Relaxed structures: Cu4TiS4

In Cu4TiS4, a fraction x of the S atoms was replaced by Te. Every composition used one cell of 9 atoms with 4 of these sites, and the atoms and the lattice relaxed.

Cu4TiS4 (I-42m), relaxed in HSE06 (our DFT code):
{"group": "I-42m", "cell": {"a": 5.475, "c": 10.636}, "sites": [["Cu", "4c", 0, 0.5, 0], ["Cu", "4e", 0, 0, 0.2592], ["S", "8i", 0.2398, 0.2398, 0.8763], ["Ti", "2a", 0, 0, 0]]}

Cu4TiS4 (I-42m), relaxed in BLYP (VASP):
{"group": "I-42m", "cell": {"a": 5.578, "c": 10.912}, "sites": [["Cu", "4c", 0, 0.5, 0], ["Cu", "4e", 0, 0, 0.256], ["S", "8i", 0.2413, 0.2413, 0.8764], ["Ti", "2a", 0, 0, 0]]}

Cu4TiS4 (I-42m), relaxed in r2SCAN+SOC (our DFT code):
{"group": "I-42m", "cell": {"a": 5.413, "c": 10.55}, "sites": [["Cu", "4c", 0, 0.5, 0], ["Cu", "4e", 0, 0, 0.2585], ["S", "8i", 0.2442, 0.2442, 0.8747], ["Ti", "2a", 0, 0, 0]]}

Cu4TiS4 (I-42m), relaxed in HISS (our DFT code):
{"group": "I-42m", "cell": {"a": 5.47, "c": 10.6}, "sites": [["Cu", "4c", 0, 0.5, 0], ["Cu", "4e", 0, 0, 0.2606], ["S", "8i", 0.2384, 0.2384, 0.8766], ["Ti", "2a", 0, 0, 0]]}

Cu4TiS4 (I-42m), relaxed in AM05 (SIESTA):
{"group": "I-42m", "cell": {"a": 5.381, "c": 10.522}, "sites": [["Cu", "4c", 0, 0.5, 0], ["Cu", "4e", 0, 0, 0.2575], ["S", "8i", 0.2452, 0.2452, 0.8743], ["Ti", "2a", 0, 0, 0]]}

Cu4TiTeS3 (Cm), relaxed in PBEsol (our DFT code):
{"group": "Cm", "cell": {"a": 7.832, "b": 7.627, "c": 6.629, "beta": 124.81}, "sites": [["Cu", "2a", 0.2027, 0, 0.4852], ["Cu", "2a", 0.268, 0.5, 0.4833], ["Cu", "4b", 0.2701, 0.2401, 0.0221], ["S", "2a", 0.1275, 0, 0.7619], ["S", "4b", 0.1255, 0.2461, 0.2484], ["Te", "2a", 0.1044, 0.5, 0.7277], ["Ti", "2a", 0.0062, 0, 0.0009]]}

Cu4TiTeS3 (Cm), relaxed in r2SCAN (our DFT code):
{"group": "Cm", "cell": {"a": 7.923, "b": 7.731, "c": 6.694, "beta": 124.84}, "sites": [["Cu", "2a", 0.2041, 0, 0.4874], ["Cu", "2a", 0.2667, 0.5, 0.4829], ["Cu", "4b", 0.2701, 0.2404, 0.021], ["S", "2a", 0.1262, 0, 0.7628], ["S", "4b", 0.1245, 0.2435, 0.2468], ["Te", "2a", 0.1072, 0.5, 0.7298], ["Ti", "2a", 0.0067, 0, 0.0015]]}

Cu4TiTe2S2 (Fmm2), relaxed in PBEsol (our DFT code):
{"group": "Fmm2", "cell": {"a": 7.718, "b": 8.095, "c": 11.336}, "sites": [["Cu", "4a", 0, 0, 0.2629], ["Cu", "4a", 0, 0, 0.7685], ["Cu", "8b", 0.25, 0.25, 0.4788], ["S", "8d", 0.2462, 0, 0.8777], ["Te", "8c", 0, 0.242, 0.6291], ["Ti", "4a", 0, 0, 0.9973]]}

Cu4TiTe2S2 (Fmm2), relaxed in r2SCAN (our DFT code):
{"group": "Fmm2", "cell": {"a": 7.846, "b": 8.191, "c": 11.426}, "sites": [["Cu", "4a", 0, 0, 0.2626], ["Cu", "4a", 0, 0, 0.7672], ["Cu", "8b", 0.25, 0.25, 0.4799], ["S", "8d", 0.243, 0, 0.8784], ["Te", "8c", 0, 0.2437, 0.6284], ["Ti", "4a", 0, 0, 0.9968]]}

Cu4TiTe2S2 (Fmm2), relaxed in BLYP (VASP):
{"group": "Fmm2", "cell": {"a": 8.215, "b": 8.423, "c": 11.844}, "sites": [["Cu", "4a", 0, 0, 0.2521], ["Cu", "4a", 0, 0, 0.7688], ["Cu", "8b", 0.25, 0.25, 0.4836], ["S", "8d", 0.2355, 0, 0.8815], ["Te", "8c", 0, 0.2436, 0.6263], ["Ti", "4a", 0, 0, 0.9965]]}

Cu4TiTe2S2 (Fmm2), relaxed in r2SCAN+SOC (our DFT code):
{"group": "Fmm2", "cell": {"a": 7.844, "b": 8.191, "c": 11.428}, "sites": [["Cu", "4a", 0, 0, 0.2627], ["Cu", "4a", 0, 0, 0.7673], ["Cu", "8b", 0.25, 0.25, 0.4797], ["S", "8d", 0.243, 0, 0.8784], ["Te", "8c", 0, 0.2436, 0.6284], ["Ti", "4a", 0, 0, 0.9969]]}

Cu4TiTe2S2 (Fmm2), relaxed in HISS (our DFT code):
{"group": "Fmm2", "cell": {"a": 7.956, "b": 8.26, "c": 11.475}, "sites": [["Cu", "4a", 0, 0, 0.2614], ["Cu", "4a", 0, 0, 0.7639], ["Cu", "8b", 0.25, 0.25, 0.4809], ["S", "8d", 0.235, 0, 0.8812], ["Te", "8c", 0, 0.2471, 0.6267], ["Ti", "4a", 0, 0, 0.9969]]}

Cu4TiTe2S2 (Fmm2), relaxed in AM05 (SIESTA):
{"group": "Fmm2", "cell": {"a": 7.721, "b": 8.151, "c": 11.427}, "sites": [["Cu", "4a", 0, 0, 0.2633], ["Cu", "4a", 0, 0, 0.771], ["Cu", "8b", 0.25, 0.25, 0.4757], ["S", "8d", 0.2463, 0, 0.8786], ["Te", "8c", 0, 0.2413, 0.629], ["Ti", "4a", 0, 0, 0.999]]}

Cu4TiTe3S (Cm), relaxed in PBEsol (our DFT code):
{"group": "Cm", "cell": {"a": 8.014, "b": 8.196, "c": 6.96, "beta": 123.42}, "sites": [["Cu", "2a", 0.2072, 0, 0.4952], ["Cu", "2a", 0.2926, 0.5, 0.5335], ["Cu", "4b", 0.2487, 0.2367, 0.9793], ["S", "2a", 0.1297, 0, 0.765], ["Te", "2a", 0.1098, 0.5, 0.7391], ["Te", "4b", 0.1292, 0.2592, 0.2558], ["Ti", "2a", 0.0049, 0, 0.9969]]}

Cu4TiTe3S (Cm), relaxed in r2SCAN (our DFT code):
{"group": "Cm", "cell": {"a": 8.138, "b": 8.297, "c": 7.04, "beta": 123.6}, "sites": [["Cu", "2a", 0.2056, 0, 0.4951], ["Cu", "2a", 0.2915, 0.5, 0.5317], ["Cu", "4b", 0.2493, 0.2372, 0.9805], ["S", "2a", 0.1278, 0, 0.7658], ["Te", "2a", 0.1143, 0.5, 0.7409], ["Te", "4b", 0.1283, 0.2571, 0.2545], ["Ti", "2a", 0.0055, 0, 0.9962]]}

Cu4TiTe4 (I-42m), relaxed in r2SCAN+SOC (our DFT code):
{"group": "I-42m", "cell": {"a": 5.956, "c": 12.06}, "sites": [["Cu", "4c", 0, 0.5, 0], ["Cu", "4e", 0, 0, 0.2363], ["Te", "8i", 0.2423, 0.2423, 0.3745], ["Ti", "2a", 0, 0, 0]]}

Cu4TiTe4 (I-42m), relaxed in HISS (our DFT code):
{"group": "I-42m", "cell": {"a": 6.004, "c": 12.102}, "sites": [["Cu", "4c", 0, 0.5, 0], ["Cu", "4e", 0, 0, 0.2401], ["Te", "8i", 0.248, 0.248, 0.3761], ["Ti", "2a", 0, 0, 0]]}

Cu4TiTe4 (I-42m), relaxed in AM05 (SIESTA):
{"group": "I-42m", "cell": {"a": 5.884, "c": 12.095}, "sites": [["Cu", "4c", 0, 0.5, 0], ["Cu", "4e", 0, 0, 0.2322], ["Te", "8i", 0.2375, 0.2375, 0.3745], ["Ti", "2a", 0, 0, 0]]}
